Relaxed structures: BeCaO2

Biaxial strain was applied to BeCaO2 in the (001) plane. Positive strain is tensile. Indices refer to the conventional cell of the ordered crystal (I-42d). The atoms and the rest of the lattice relaxed, so that the only stress is the imposed one.

BeCaO2 (I-42d), relaxed in LDA (GPAW):
{"group": "I-42d", "cell": {"a": 4.994, "c": 6.25}, "sites": [["Be", "4b", 0, 0, 0.5], ["Ca", "4a", 0, 0, 0], ["O", "8d", 0.1524, 0.75, 0.625]]}

BeCaO2 (I-42d), relaxed in vdW-DF3-opt1 (Quantum ESPRESSO):
{"group": "I-42d", "cell": {"a": 5.026, "c": 6.357}, "sites": [["Be", "4b", 0, 0, 0.5], ["Ca", "4a", 0, 0, 0], ["O", "8d", 0.1517, 0.75, 0.625]]}

BeCaO2 (I-42d), relaxed in revTPSS (VASP):
{"group": "I-42d", "cell": {"a": 5.077, "c": 6.367}, "sites": [["Be", "4b", 0, 0, 0.5], ["Ca", "4a", 0, 0, 0], ["O", "8d", 0.1492, 0.75, 0.625]]}

BeCaO2 (I-42d), +0.5% biaxial strain in the (001) plane, relaxed in HSE06 (VASP):
{"group": "I-42d", "cell": {"a": 5.038, "c": 6.423}, "sites": [["Be", "4b", 0, 0, 0.5], ["Ca", "4a", 0, 0, 0], ["O", "8d", 0.1487, 0.75, 0.625]]}

BeCaO2 (I-42d), +0.5% biaxial strain in the (001) plane, relaxed in PBEsol (VASP):
{"group": "I-42d", "cell": {"a": 5.045, "c": 6.337}, "sites": [["Be", "4b", 0, 0, 0.5], ["Ca", "4a", 0, 0, 0], ["O", "8d", 0.1512, 0.75, 0.625]]}

BeCaO2 (I-42d), +0.5% biaxial strain in the (001) plane, relaxed in r2SCAN (VASP):
{"group": "I-42d", "cell": {"a": 5.064, "c": 6.358}, "sites": [["Be", "4b", 0, 0, 0.5], ["Ca", "4a", 0, 0, 0], ["O", "8d", 0.1486, 0.75, 0.625]]}

BeCaO2 (I-42d), +0.5% biaxial strain in the (001) plane, relaxed in vdW-DF3-opt1 (Quantum ESPRESSO):
{"group": "I-42d", "cell": {"a": 5.051, "c": 6.311}, "sites": [["Be", "4b", 0, 0, 0.5], ["Ca", "4a", 0, 0, 0], ["O", "8d", 0.1516, 0.75, 0.625]]}

BeCaO2 (I-42d), +0.5% biaxial strain in the (001) plane, relaxed in revTPSS (VASP):
{"group": "I-42d", "cell": {"a": 5.103, "c": 6.321}, "sites": [["Be", "4b", 0, 0, 0.5], ["Ca", "4a", 0, 0, 0], ["O", "8d", 0.1492, 0.75, 0.625]]}

BeCaO2 (I-42d), +1% biaxial strain in the (001) plane, relaxed in HSE06 (VASP):
{"group": "I-42d", "cell": {"a": 5.063, "c": 6.372}, "sites": [["Be", "4b", 0, 0, 0.5], ["Ca", "4a", 0, 0, 0], ["O", "8d", 0.1486, 0.75, 0.625]]}

BeCaO2 (I-42d), +1% biaxial strain in the (001) plane, relaxed in PBEsol (VASP):
{"group": "I-42d", "cell": {"a": 5.07, "c": 6.29}, "sites": [["Be", "4b", 0, 0, 0.5], ["Ca", "4a", 0, 0, 0], ["O", "8d", 0.151, 0.75, 0.625]]}

BeCaO2 (I-42d), +1% biaxial strain in the (001) plane, relaxed in r2SCAN (VASP):
{"group": "I-42d", "cell": {"a": 5.089, "c": 6.313}, "sites": [["Be", "4b", 0, 0, 0.5], ["Ca", "4a", 0, 0, 0], ["O", "8d", 0.1485, 0.75, 0.625]]}

BeCaO2 (I-42d), +1% biaxial strain in the (001) plane, relaxed in vdW-DF3-opt1 (Quantum ESPRESSO):
{"group": "I-42d", "cell": {"a": 5.076, "c": 6.266}, "sites": [["Be", "4b", 0, 0, 0.5], ["Ca", "4a", 0, 0, 0], ["O", "8d", 0.1515, 0.75, 0.625]]}

BeCaO2 (I-42d), +1% biaxial strain in the (001) plane, relaxed in revTPSS (VASP):
{"group": "I-42d", "cell": {"a": 5.128, "c": 6.275}, "sites": [["Be", "4b", 0, 0, 0.5], ["Ca", "4a", 0, 0, 0], ["O", "8d", 0.1491, 0.75, 0.625]]}

BeCaO2 (I-42d), +1.5% biaxial strain in the (001) plane, relaxed in HSE06 (VASP):
{"group": "I-42d", "cell": {"a": 5.088, "c": 6.331}, "sites": [["Be", "4b", 0, 0, 0.5], ["Ca", "4a", 0, 0, 0], ["O", "8d", 0.1484, 0.75, 0.625]]}

BeCaO2 (I-42d), +1.5% biaxial strain in the (001) plane, relaxed in PBEsol (VASP):
{"group": "I-42d", "cell": {"a": 5.096, "c": 6.246}, "sites": [["Be", "4b", 0, 0, 0.5], ["Ca", "4a", 0, 0, 0], ["O", "8d", 0.1509, 0.75, 0.625]]}

BeCaO2 (I-42d), +1.5% biaxial strain in the (001) plane, relaxed in r2SCAN (VASP):
{"group": "I-42d", "cell": {"a": 5.114, "c": 6.271}, "sites": [["Be", "4b", 0, 0, 0.5], ["Ca", "4a", 0, 0, 0], ["O", "8d", 0.1484, 0.75, 0.625]]}

BeCaO2 (I-42d), +1.5% biaxial strain in the (001) plane, relaxed in LDA (GPAW):
{"group": "I-42d", "cell": {"a": 5.069, "c": 6.118}, "sites": [["Be", "4b", 0, 0, 0.5], ["Ca", "4a", 0, 0, 0], ["O", "8d", 0.152, 0.75, 0.625]]}

BeCaO2 (I-42d), +1.5% biaxial strain in the (001) plane, relaxed in vdW-DF3-opt1 (Quantum ESPRESSO):
{"group": "I-42d", "cell": {"a": 5.102, "c": 6.221}, "sites": [["Be", "4b", 0, 0, 0.5], ["Ca", "4a", 0, 0, 0], ["O", "8d", 0.1513, 0.75, 0.625]]}

BeCaO2 (I-42d), +1.5% biaxial strain in the (001) plane, relaxed in revTPSS (VASP):
{"group": "I-42d", "cell": {"a": 5.154, "c": 6.237}, "sites": [["Be", "4b", 0, 0, 0.5], ["Ca", "4a", 0, 0, 0], ["O", "8d", 0.1489, 0.75, 0.625]]}

BeCaO2 (I-42d), +1.5% biaxial strain in the (001) plane, other dimensions held, relaxed in HSE06 (VASP):
{"group": "I-42d", "cell": {"a": 5.088, "c": 6.468}, "sites": [["Be", "4b", 0, 0, 0.5], ["Ca", "4a", 0, 0, 0], ["O", "8d", 0.1484, 0.75, 0.625]]}

BeCaO2 (I-42d), +1.5% biaxial strain in the (001) plane, other dimensions held, relaxed in PBEsol (VASP):
{"group": "I-42d", "cell": {"a": 5.096, "c": 6.387}, "sites": [["Be", "4b", 0, 0, 0.5], ["Ca", "4a", 0, 0, 0], ["O", "8d", 0.1509, 0.75, 0.625]]}

BeCaO2 (I-42d), +1.5% biaxial strain in the (001) plane, other dimensions held, relaxed in r2SCAN (VASP):
{"group": "I-42d", "cell": {"a": 5.114, "c": 6.406}, "sites": [["Be", "4b", 0, 0, 0.5], ["Ca", "4a", 0, 0, 0], ["O", "8d", 0.1484, 0.75, 0.625]]}

BeCaO2 (I-42d), +1.5% biaxial strain in the (001) plane, other dimensions held, relaxed in vdW-DF3-opt1 (Quantum ESPRESSO):
{"group": "I-42d", "cell": {"a": 5.102, "c": 6.356}, "sites": [["Be", "4b", 0, 0, 0.5], ["Ca", "4a", 0, 0, 0], ["O", "8d", 0.1514, 0.75, 0.625]]}

BeCaO2 (I-42d), +1.5% biaxial strain in the (001) plane, other dimensions held, relaxed in revTPSS (VASP):
{"group": "I-42d", "cell": {"a": 5.154, "c": 6.366}, "sites": [["Be", "4b", 0, 0, 0.5], ["Ca", "4a", 0, 0, 0], ["O", "8d", 0.1489, 0.75, 0.625]]}
